Computed properties of ThTeF2 (Pmmn)

This crystal was modelled from ThSF2 (Pmmn) by replacing S by Te.

Method
We optimised the atoms and lattice with plane-wave HSE06 in our DFT code, keeping the symmetry. For comparison we relaxed it with r2SCAN (our DFT code), the machine-learned potential SevenNet-0+D3(BJ) and MS0 (VASP).

Computing times, on virtual CPUs of a shared AMD EPYC server
Method | k-points | One run
HSE06 (our DFT code) | 6×5×4 | 76 s on 2 CPUs
r2SCAN (our DFT code) | 6×5×4 | 54 s on 1 CPU
MS0 (VASP) | 6×5×4 | not given
mBJ (VASP) | 6×5×4 | not given
revM06 (VASP) | 4×3×3 | not given
SevenNet-0+D3(BJ) | n/a | under 1 s on 1 CPU
One run is the wall time to compute the 8-atom cell from scratch, at fixed geometry with those k-points, plus any analysis of its bands, orbitals and charges, which differs between methods.

Spin-orbit coupling is left out of the properties listed below, though the crystal holds Te and Th. MS0 is the first meta-GGA “made simple”. MS0 typically makes a semiconductor's gap 0.6 eV too narrow.

Structure
The crystal is orthorhombic (Pmmn). Its primitive cell in POSCAR format:
ThTeF2
1.0
4.1915 0 0
0 5.7872 0
0 0 6.3826
F Te Th
4 2 2
Direct
0 0.2852 0.9045
0.5 0.2148 0.0955
0 0.7148 0.9045
0.5 0.7852 0.0955
0 0.5 0.4238
0.5 0 0.5762
0 0 0.1925
0.5 0.5 0.8075

Stability
At 0 K, HSE06 finds no imaginary vibration at the zone centre.

Properties
Property | Method and value
Band gap (eV) | HSE06 gives 2.07, r2SCAN gives 1.64, MS0 gives 1.54
Formation energy (eV/atom) | HSE06 gives −3.173, r2SCAN gives −3.295, SevenNet-0+D3(BJ) gives −2.929, MS0 gives −2.994
Volume per atom (Å³) | HSE06 gives 19.35, r2SCAN gives 19.51, SevenNet-0+D3(BJ) gives 19.27, MS0 gives 19.36
Bulk modulus (GPa) | SevenNet-0+D3(BJ) gives 86
Shear modulus (GPa) | SevenNet-0+D3(BJ) gives 30
Debye temperature from elasticity (K) | SevenNet-0+D3(BJ) gives 234

In HSE06 the gap is nearly direct. revM06 typically makes a semiconductor's gap 1.3 eV too wide. The hybrid revM06 in the program VASP disagrees on the band gap, giving 3.70 eV.